Tetragonal Ti8Re from first principles

This crystal was derived from Nb8Mo (I4/mmm) by replacing Mo by Re, then replacing Nb by Ti.

How was it computed?
Structure relaxed by PBEsol in a DFT program. Relaxed separately: the hybrid HSE06, the machine-learned potential PET-OMat-S and r2SCAN.

Computing times, on virtual CPUs of a shared AMD EPYC server
Method | k-points | One run
PBEsol | 9×9×9 | 42 s on 1 CPU
r2SCAN | 9×9×9 | 44 s on 1 CPU
HSE06 | 9×9×9 | 45 s on 16 CPUs
HSE12s | 9×9×9 | 45 s on 16 CPUs
PET-OMat-S | n/a | under 1 s on 1 CPU
One run is the wall time to compute the 9-atom cell from scratch, at fixed geometry with those k-points, plus any analysis of its bands, orbitals and charges, which differs between methods.

A machine-learned potential finds that this structure, once disturbed, distorts and gains at least 22 meV per atom. HSE06 tends to make a metal's bands too wide and its moments too large, so a GGA is often nearer to measurement. The density of states is a broadened average over interpolated bands, and can be 20% or more from the value at the Fermi level itself.

Where are the atoms?
The crystal is tetragonal (I4/mmm). Its primitive cell in fractional coordinates:
a, b, c = 3.096, 7.038, 7.038 Å; α, β, γ = 92.77°, 102.7°, 77.3°
Ti 0.6564 0 0.3127
Ti 0.3436 0 0.6873
Ti 0.3436 0.3127 0
Ti 0.6564 0.6873 0
Ti 0.6648 0.3352 0.6648
Ti 0.3352 0.6648 0.3352
Ti 0 0.6648 0.6648
Ti 0 0.3352 0.3352
Re 0 0 0

What is known of its stability?
At 0 K, PBEsol finds it unstable against strain.

What does the calculation predict?
Method | Formation energy (eV/atom) | Volume per atom (Å³) | Density of states at E_F (states/eV per atom) | Highest phonon at Γ (cm⁻¹)
PBEsol | −0.041 | 16.22 | 1.85 | 269
HSE06 | 0.005 | 16.82 | 1.25 | n/a
PET-OMat-S | −0.048 | 16.91 | n/a | 269
r2SCAN | −0.036 | 16.79 | 1.78 | 273

It has no band gap in PBEsol, and the states at the Fermi level are mainly Ti d. It has none in HSE06 or HSE12s either.